Relaxed structures: Sn2Si5C

In Sn2Si5C, a fraction x of the Si atoms was replaced by Ge. Every composition used one cell of 8 atoms with 5 of these sites, and the atoms and the lattice relaxed.

Sn2Si5C (Cmm2), relaxed in PBEsol+D3 (GPAW):
{"group": "Cmm2", "cell": {"a": 7.565, "b": 7.72, "c": 5.487}, "sites": [["C", "2b", 0, 0.5, 0.5246], ["Si", "2a", 0, 0, 0.5388], ["Si", "4c", 0.25, 0.25, 0.9669], ["Si", "4d", 0.2177, 0.5, 0.7264], ["Sn", "4e", 0, 0.2657, 0.275]]}

Sn2Si5C (Cmm2), relaxed in OFR2 (VASP):
{"group": "Cmm2", "cell": {"a": 7.601, "b": 7.746, "c": 5.497}, "sites": [["C", "2b", 0, 0.5, 0.5271], ["Si", "2a", 0, 0, 0.5342], ["Si", "4c", 0.25, 0.25, 0.968], ["Si", "4d", 0.2206, 0.5, 0.7281], ["Sn", "4e", 0, 0.2661, 0.2732]]}

Sn2Si5C (Cmm2), relaxed in HSE12s (our DFT code):
{"group": "Cmm2", "cell": {"a": 7.596, "b": 7.746, "c": 5.492}, "sites": [["C", "2b", 0, 0.5, 0.5272], ["Si", "2a", 0, 0, 0.5335], ["Si", "4c", 0.25, 0.25, 0.9685], ["Si", "4d", 0.2195, 0.5, 0.7271], ["Sn", "4e", 0, 0.267, 0.2741]]}

Sn2Si4GeC (Cmm2), relaxed in PBEsol (our DFT code):
{"group": "Cmm2", "cell": {"a": 7.665, "b": 7.771, "c": 5.498}, "sites": [["C", "2b", 0, 0.5, 0.5249], ["Ge", "2a", 0, 0, 0.5425], ["Si", "4c", 0.25, 0.25, 0.9664], ["Si", "4d", 0.2142, 0.5, 0.7281], ["Sn", "4e", 0, 0.2667, 0.2717]]}

Sn2Si2Ge3C (Cmm2), relaxed in PBEsol (our DFT code):
{"group": "Cmm2", "cell": {"a": 7.649, "b": 7.884, "c": 5.604}, "sites": [["C", "2b", 0, 0.5, 0.5292], ["Ge", "2a", 0, 0, 0.5337], ["Ge", "4c", 0.25, 0.25, 0.9655], ["Si", "4d", 0.2162, 0.5, 0.7245], ["Sn", "4e", 0, 0.2703, 0.2786]]}

Sn2Si2Ge3C (Cmm2), relaxed in PBEsol+D3 (GPAW):
{"group": "Cmm2", "cell": {"a": 7.641, "b": 7.857, "c": 5.589}, "sites": [["C", "2b", 0, 0.5, 0.5273], ["Ge", "2a", 0, 0, 0.534], ["Ge", "4c", 0.25, 0.25, 0.9669], ["Si", "4d", 0.2159, 0.5, 0.7241], ["Sn", "4e", 0, 0.27, 0.2784]]}

Sn2Si2Ge3C (Cmm2), relaxed in OFR2 (VASP):
{"group": "Cmm2", "cell": {"a": 7.682, "b": 7.863, "c": 5.577}, "sites": [["C", "2b", 0, 0.5, 0.5293], ["Ge", "2a", 0, 0, 0.5309], ["Ge", "4c", 0.25, 0.25, 0.968], ["Si", "4d", 0.219, 0.5, 0.7261], ["Sn", "4e", 0, 0.2696, 0.2758]]}

Sn2Si2Ge3C (Cmm2), relaxed in HSE12s (our DFT code):
{"group": "Cmm2", "cell": {"a": 7.691, "b": 7.878, "c": 5.578}, "sites": [["C", "2b", 0, 0.5, 0.529], ["Ge", "2a", 0, 0, 0.5305], ["Ge", "4c", 0.25, 0.25, 0.9684], ["Si", "4d", 0.2176, 0.5, 0.725], ["Sn", "4e", 0, 0.2704, 0.2769]]}

Sn2Si2Ge3C (Cmm2), relaxed in LDA (CP2K):
{"group": "Cmm2", "cell": {"a": 7.605, "b": 7.777, "c": 5.5}, "sites": [["C", "2b", 0, 0.5, 0.5284], ["Ge", "2a", 0, 0, 0.5307], ["Ge", "4c", 0.25, 0.25, 0.9694], ["Si", "4d", 0.2178, 0.5, 0.7251], ["Sn", "4e", 0, 0.2689, 0.2759]]}

Sn2SiGe4C (Cm), relaxed in PBEsol (our DFT code):
{"group": "Cm", "cell": {"a": 7.762, "b": 7.932, "c": 5.63, "beta": 90.41}, "sites": [["C", "2a", 0.4991, 0, 0.4775], ["Ge", "2a", 0.0092, 0, 0.4714], ["Ge", "2a", 0.2245, 0.5, 0.2675], ["Ge", "4b", 0.2456, 0.2414, 0.0288], ["Si", "2a", 0.2875, 0, 0.2814], ["Sn", "4b", 0.4942, 0.2293, 0.7223]]}

Sn2Ge5C (Cmm2), relaxed in PBEsol+D3 (GPAW):
{"group": "Cmm2", "cell": {"a": 7.854, "b": 7.96, "c": 5.646}, "sites": [["C", "2b", 0, 0.5, 0.5164], ["Ge", "2a", 0, 0, 0.5206], ["Ge", "4c", 0.25, 0.25, 0.9784], ["Ge", "4d", 0.2222, 0.5, 0.7265], ["Sn", "4e", 0, 0.2724, 0.2765]]}

Sn2Ge5C (Cmm2), relaxed in OFR2 (VASP):
{"group": "Cmm2", "cell": {"a": 7.864, "b": 7.964, "c": 5.632}, "sites": [["C", "2b", 0, 0.5, 0.5183], ["Ge", "2a", 0, 0, 0.5183], ["Ge", "4c", 0.25, 0.25, 0.9786], ["Ge", "4d", 0.2247, 0.5, 0.7281], ["Sn", "4e", 0, 0.272, 0.275]]}
